Relaxed structures: In2GaSb3

In In2GaSb3, every Sb atom was replaced by N, P or As. Each began in the structure of In2GaSb3, and the atoms and the lattice relaxed within its symmetry.

In2GaN3 (I-4m2), relaxed in PBEsol (VASP):
{"group": "I-4m2", "cell": {"a": 3.398, "c": 14.577}, "sites": [["Ga", "2b", 0, 0, 0.5], ["In", "4e", 0, 0, 0.1605], ["N", "2c", 0, 0.5, 0.25], ["N", "4f", 0, 0.5, 0.5704]]}

In2GaAs3 (I-4m2), relaxed in PBEsol (VASP):
{"group": "I-4m2", "cell": {"a": 4.204, "c": 17.882}, "sites": [["As", "2c", 0, 0.5, 0.25], ["As", "4f", 0, 0.5, 0.575], ["Ga", "2b", 0, 0, 0.5], ["In", "4e", 0, 0, 0.1628]]}

In2GaAs3 (I-4m2), held on the lattice of In2GaSb3, relaxed in PBEsol (VASP):
{"group": "I-4m2", "cell": {"a": 4.518, "c": 19.153}, "sites": [["As", "2c", 0, 0.5, 0.25], ["As", "4f", 0, 0.5, 0.5764], ["Ga", "2b", 0, 0, 0.5], ["In", "4e", 0, 0, 0.1634]]}

In2GaAs3 (I-4m2), held on the lattice of In2GaSb3, relaxed in PBE (ABINIT):
{"group": "I-4m2", "cell": {"a": 4.599, "c": 19.502}, "sites": [["As", "2c", 0, 0.5, 0.25], ["As", "4f", 0, 0.5, 0.5766], ["Ga", "2b", 0, 0, 0.5], ["In", "4e", 0, 0, 0.1635]]}
